Relaxed structures: ZrTi2O6

Hydrostatic pressure was applied to ZrTi2O6. The atoms and the lattice relaxed at each pressure.

ZrTi2O6 (Cm), relaxed in r2SCAN (our DFT code):
{"group": "Cm", "cell": {"a": 9.82, "b": 3.653, "c": 6.625, "beta": 118.87}, "sites": [["O", "2a", 0.1195, 0.5, 0.0544], ["O", "2a", 0.1792, 0.5, 0.5473], ["O", "2a", 0.2361, 0, 0.3447], ["O", "2a", 0.3324, 0, 0.8699], ["O", "2a", 0.4443, 0.5, 0.2608], ["O", "2a", 0.4892, 0.5, 0.6702], ["Ti", "2a", 0.1526, 0, 0.5983], ["Ti", "2a", 0.297, 0.5, 0.355], ["Zr", "2a", 0.498, 0.5, 0.9977]]}

ZrTi2O6 (Cm), relaxed in PBEsol (our DFT code):
{"group": "Cm", "cell": {"a": 9.808, "b": 3.643, "c": 6.603, "beta": 119.25}, "sites": [["O", "2a", 0.1198, 0.5, 0.0522], ["O", "2a", 0.1797, 0.5, 0.5475], ["O", "2a", 0.2336, 0, 0.3426], ["O", "2a", 0.3341, 0, 0.8714], ["O", "2a", 0.4437, 0.5, 0.2607], ["O", "2a", 0.4895, 0.5, 0.6708], ["Ti", "2a", 0.1524, 0, 0.5983], ["Ti", "2a", 0.2968, 0.5, 0.3556], ["Zr", "2a", 0.4989, 0.5, 0.9994]]}

ZrTi2O6 (Cm), relaxed in LDA+U (VASP):
{"group": "Cm", "cell": {"a": 9.852, "b": 3.664, "c": 6.582, "beta": 119.9}, "sites": [["O", "2a", 0.1179, 0.5, 0.0501], ["O", "2a", 0.1842, 0.5, 0.5515], ["O", "2a", 0.2317, 0, 0.342], ["O", "2a", 0.337, 0, 0.8746], ["O", "2a", 0.4467, 0.5, 0.2636], ["O", "2a", 0.4895, 0.5, 0.6718], ["Ti", "2a", 0.1507, 0, 0.5926], ["Ti", "2a", 0.2955, 0.5, 0.3565], ["Zr", "2a", 0.4953, 0.5, 0.9956]]}

ZrTi2O6 (Cm), relaxed in r2SCAN+D3(BJ) (our DFT code):
{"group": "Cm", "cell": {"a": 9.795, "b": 3.643, "c": 6.606, "beta": 118.96}, "sites": [["O", "2a", 0.1199, 0.5, 0.0523], ["O", "2a", 0.1796, 0.5, 0.5481], ["O", "2a", 0.2356, 0, 0.3443], ["O", "2a", 0.3327, 0, 0.8718], ["O", "2a", 0.4449, 0.5, 0.2616], ["O", "2a", 0.4889, 0.5, 0.67], ["Ti", "2a", 0.1525, 0, 0.5986], ["Ti", "2a", 0.2968, 0.5, 0.3543], ["Zr", "2a", 0.4976, 0.5, 0.9972]]}

ZrTi2O6 (Cm), relaxed in HSE06 (our DFT code):
{"group": "Cm", "cell": {"a": 9.793, "b": 3.644, "c": 6.606, "beta": 118.95}, "sites": [["O", "2a", 0.1188, 0.5, 0.0566], ["O", "2a", 0.1803, 0.5, 0.5476], ["O", "2a", 0.2362, 0, 0.345], ["O", "2a", 0.3323, 0, 0.8682], ["O", "2a", 0.444, 0.5, 0.261], ["O", "2a", 0.4904, 0.5, 0.6705], ["Ti", "2a", 0.1527, 0, 0.5972], ["Ti", "2a", 0.2968, 0.5, 0.3552], ["Zr", "2a", 0.497, 0.5, 0.997]]}

ZrTi2O6 (Cm), at 2.5 GPa, relaxed in r2SCAN (our DFT code):
{"group": "Cm", "cell": {"a": 9.781, "b": 3.637, "c": 6.596, "beta": 119.01}, "sites": [["O", "2a", 0.1202, 0.5, 0.0512], ["O", "2a", 0.1798, 0.5, 0.5486], ["O", "2a", 0.2354, 0, 0.3441], ["O", "2a", 0.3328, 0, 0.8729], ["O", "2a", 0.4452, 0.5, 0.262], ["O", "2a", 0.4887, 0.5, 0.6699], ["Ti", "2a", 0.1524, 0, 0.5988], ["Ti", "2a", 0.2967, 0.5, 0.3539], ["Zr", "2a", 0.4974, 0.5, 0.9969]]}

ZrTi2O6 (Cm), at 2.5 GPa, relaxed in PBEsol (our DFT code):
{"group": "Cm", "cell": {"a": 9.77, "b": 3.626, "c": 6.575, "beta": 119.39}, "sites": [["O", "2a", 0.1204, 0.5, 0.0489], ["O", "2a", 0.1804, 0.5, 0.5488], ["O", "2a", 0.233, 0, 0.3422], ["O", "2a", 0.3345, 0, 0.8746], ["O", "2a", 0.4445, 0.5, 0.2617], ["O", "2a", 0.4889, 0.5, 0.6704], ["Ti", "2a", 0.1522, 0, 0.5988], ["Ti", "2a", 0.2964, 0.5, 0.3544], ["Zr", "2a", 0.4982, 0.5, 0.9984]]}

ZrTi2O6 (Cm), at 2.5 GPa, relaxed in HSE06 (our DFT code):
{"group": "Cm", "cell": {"a": 9.756, "b": 3.629, "c": 6.579, "beta": 119.1}, "sites": [["O", "2a", 0.1194, 0.5, 0.0535], ["O", "2a", 0.1809, 0.5, 0.5489], ["O", "2a", 0.2355, 0, 0.3445], ["O", "2a", 0.3327, 0, 0.8711], ["O", "2a", 0.4448, 0.5, 0.2622], ["O", "2a", 0.4899, 0.5, 0.6702], ["Ti", "2a", 0.1524, 0, 0.5975], ["Ti", "2a", 0.2965, 0.5, 0.3542], ["Zr", "2a", 0.4964, 0.5, 0.9962]]}

ZrTi2O6 (Cm), at 5 GPa, relaxed in r2SCAN (our DFT code):
{"group": "Cm", "cell": {"a": 9.745, "b": 3.623, "c": 6.569, "beta": 119.15}, "sites": [["O", "2a", 0.1208, 0.5, 0.048], ["O", "2a", 0.1806, 0.5, 0.55], ["O", "2a", 0.2347, 0, 0.3434], ["O", "2a", 0.3332, 0, 0.876], ["O", "2a", 0.446, 0.5, 0.2631], ["O", "2a", 0.4882, 0.5, 0.6696], ["Ti", "2a", 0.1521, 0, 0.5993], ["Ti", "2a", 0.2962, 0.5, 0.3528], ["Zr", "2a", 0.4967, 0.5, 0.9961]]}

ZrTi2O6 (Cm), at 5 GPa, relaxed in PBEsol (our DFT code):
{"group": "Cm", "cell": {"a": 9.734, "b": 3.611, "c": 6.548, "beta": 119.56}, "sites": [["O", "2a", 0.121, 0.5, 0.0454], ["O", "2a", 0.1815, 0.5, 0.5506], ["O", "2a", 0.2322, 0, 0.3415], ["O", "2a", 0.3348, 0, 0.878], ["O", "2a", 0.4452, 0.5, 0.2629], ["O", "2a", 0.4885, 0.5, 0.6701], ["Ti", "2a", 0.1519, 0, 0.5994], ["Ti", "2a", 0.2959, 0.5, 0.3531], ["Zr", "2a", 0.4974, 0.5, 0.9974]]}

ZrTi2O6 (Cm), at 5 GPa, relaxed in HSE06 (our DFT code):
{"group": "Cm", "cell": {"a": 9.722, "b": 3.615, "c": 6.553, "beta": 119.24}, "sites": [["O", "2a", 0.12, 0.5, 0.0505], ["O", "2a", 0.1817, 0.5, 0.5503], ["O", "2a", 0.2348, 0, 0.3438], ["O", "2a", 0.3331, 0, 0.8741], ["O", "2a", 0.4456, 0.5, 0.2633], ["O", "2a", 0.4894, 0.5, 0.6699], ["Ti", "2a", 0.1522, 0, 0.5979], ["Ti", "2a", 0.2961, 0.5, 0.3531], ["Zr", "2a", 0.4957, 0.5, 0.9954]]}

ZrTi2O6 (Cm), at 7.5 GPa, relaxed in r2SCAN (our DFT code):
{"group": "Cm", "cell": {"a": 9.711, "b": 3.609, "c": 6.544, "beta": 119.29}, "sites": [["O", "2a", 0.1213, 0.5, 0.0449], ["O", "2a", 0.1816, 0.5, 0.5516], ["O", "2a", 0.2339, 0, 0.3427], ["O", "2a", 0.3335, 0, 0.8791], ["O", "2a", 0.4467, 0.5, 0.2642], ["O", "2a", 0.4878, 0.5, 0.6692], ["Ti", "2a", 0.1519, 0, 0.5998], ["Ti", "2a", 0.2958, 0.5, 0.3516], ["Zr", "2a", 0.496, 0.5, 0.9953]]}

ZrTi2O6 (Cm), at 7.5 GPa, relaxed in PBEsol (our DFT code):
{"group": "Cm", "cell": {"a": 9.701, "b": 3.596, "c": 6.523, "beta": 119.73}, "sites": [["O", "2a", 0.1214, 0.5, 0.042], ["O", "2a", 0.183, 0.5, 0.5527], ["O", "2a", 0.2313, 0, 0.3408], ["O", "2a", 0.3352, 0, 0.8816], ["O", "2a", 0.446, 0.5, 0.2639], ["O", "2a", 0.4882, 0.5, 0.6697], ["Ti", "2a", 0.1518, 0, 0.5999], ["Ti", "2a", 0.2954, 0.5, 0.3516], ["Zr", "2a", 0.4963, 0.5, 0.9961]]}

ZrTi2O6 (Cm), at 7.5 GPa, relaxed in HSE06 (our DFT code):
{"group": "Cm", "cell": {"a": 9.69, "b": 3.602, "c": 6.528, "beta": 119.39}, "sites": [["O", "2a", 0.1205, 0.5, 0.0474], ["O", "2a", 0.1827, 0.5, 0.5519], ["O", "2a", 0.234, 0, 0.3432], ["O", "2a", 0.3334, 0, 0.8771], ["O", "2a", 0.4463, 0.5, 0.2643], ["O", "2a", 0.489, 0.5, 0.6696], ["Ti", "2a", 0.1519, 0, 0.5984], ["Ti", "2a", 0.2957, 0.5, 0.352], ["Zr", "2a", 0.495, 0.5, 0.9945]]}

ZrTi2O6 (Cm), at 10 GPa, relaxed in r2SCAN (our DFT code):
{"group": "Cm", "cell": {"a": 9.679, "b": 3.596, "c": 6.521, "beta": 119.44}, "sites": [["O", "2a", 0.1217, 0.5, 0.0418], ["O", "2a", 0.183, 0.5, 0.5535], ["O", "2a", 0.2331, 0, 0.342], ["O", "2a", 0.3338, 0, 0.8823], ["O", "2a", 0.4473, 0.5, 0.2651], ["O", "2a", 0.4874, 0.5, 0.6688], ["Ti", "2a", 0.1518, 0, 0.6003], ["Ti", "2a", 0.2953, 0.5, 0.3502], ["Zr", "2a", 0.4951, 0.5, 0.9942]]}

ZrTi2O6 (Cm), at 10 GPa, relaxed in PBEsol (our DFT code):
{"group": "Cm", "cell": {"a": 9.67, "b": 3.583, "c": 6.5, "beta": 119.93}, "sites": [["O", "2a", 0.1216, 0.5, 0.0386], ["O", "2a", 0.185, 0.5, 0.5553], ["O", "2a", 0.2304, 0, 0.3401], ["O", "2a", 0.3354, 0, 0.8853], ["O", "2a", 0.4467, 0.5, 0.2649], ["O", "2a", 0.488, 0.5, 0.6692], ["Ti", "2a", 0.1517, 0, 0.6004], ["Ti", "2a", 0.2948, 0.5, 0.3499], ["Zr", "2a", 0.495, 0.5, 0.9946]]}

ZrTi2O6 (Cm), at 10 GPa, relaxed in r2SCAN+D3(BJ) (our DFT code):
{"group": "Cm", "cell": {"a": 9.658, "b": 3.587, "c": 6.504, "beta": 119.57}, "sites": [["O", "2a", 0.1218, 0.5, 0.0396], ["O", "2a", 0.1841, 0.5, 0.555], ["O", "2a", 0.2325, 0, 0.3415], ["O", "2a", 0.334, 0, 0.8845], ["O", "2a", 0.4477, 0.5, 0.2657], ["O", "2a", 0.4873, 0.5, 0.6685], ["Ti", "2a", 0.1518, 0, 0.6007], ["Ti", "2a", 0.2949, 0.5, 0.3493], ["Zr", "2a", 0.4943, 0.5, 0.9934]]}

ZrTi2O6 (Cm), at 10 GPa, relaxed in HSE06 (our DFT code):
{"group": "Cm", "cell": {"a": 9.659, "b": 3.589, "c": 6.505, "beta": 119.54}, "sites": [["O", "2a", 0.1209, 0.5, 0.0444], ["O", "2a", 0.184, 0.5, 0.5538], ["O", "2a", 0.2332, 0, 0.3424], ["O", "2a", 0.3336, 0, 0.8803], ["O", "2a", 0.447, 0.5, 0.2652], ["O", "2a", 0.4887, 0.5, 0.6692], ["Ti", "2a", 0.1518, 0, 0.5988], ["Ti", "2a", 0.2952, 0.5, 0.3507], ["Zr", "2a", 0.4941, 0.5, 0.9934]]}
